CuGa2Al3O8 (P1)

This crystal was modelled from CuIn2Al3O8 (Cm; itself made from InGaZnO4 by substitution) by replacing In by Ga.

How was it computed?
Structure relaxed by PBE in a DFT program. Also run on that structure: the hybrid HSEsol and r2SCAN.

Computing times, on virtual CPUs of a shared Intel Xeon (Granite Rapids) server
Method | k-points | One run
PBE | 9×5×4 | 2.1 min on 2 CPUs
r2SCAN | 9×5×4 | 7.9 min on 1 CPU
HSEsol | 5×3×2 | 5.5 min on 2 CPUs
One run is the wall time to compute the 14-atom cell from scratch, at fixed geometry with those k-points, plus any analysis of its bands, orbitals and charges, which differs between methods.

In PBE, the valence edge lies off the points of symmetry and was only roughly located, which at times puts the hole mass 10% or more off.

Where are the atoms?
The crystal is triclinic (P1). Its primitive cell in extended XYZ format, in Å:
14
Lattice="-3.1024 -0.0198 -0.0095 0.0133 -0.5031 5.4294 1.606 8.5705 0.0933" pbc="T T T"
O 0.151 7.698 0.973
O 0.064 0.911 2.023
O 0.013 2.986 0.377
O 0.043 4.85 2.537
O -1.472 7.167 3.596
O -1.512 0.631 4.617
O -1.509 2.762 3.03
O -1.555 4.454 4.902
Al 0.043 2.814 2.155
Al -1.512 5.336 3.363
Al -1.523 2.615 4.863
Cu -0.255 5.89 0.523
Ga -3.033 0.073 0.066
Ga -1.488 -0.183 2.756

Ga has 6 O at 1.97 to 2.22 Å; Cu has 4 O at 1.91 to 2.29 Å.

What does the calculation predict?
Property | Method and value
Band gap (eV) | PBE gives 0.36, HSEsol gives 1.68, r2SCAN gives 0.57
Formation energy (eV/atom) | PBE gives −2.179
Volume per atom (Å³) | PBE gives 10.31
Harmonic-mean electron mass (m_e) | PBE gives 0.624, r2SCAN gives 0.530
Harmonic-mean hole mass (m_e) | PBE gives 5.69

In PBE the gap is indirect; the valence edge is mainly Cu d.

What is known of its stability?
The machine-learned potential MACE-MPA-0 relaxes the crystal into a higher symmetry, or very nearly so.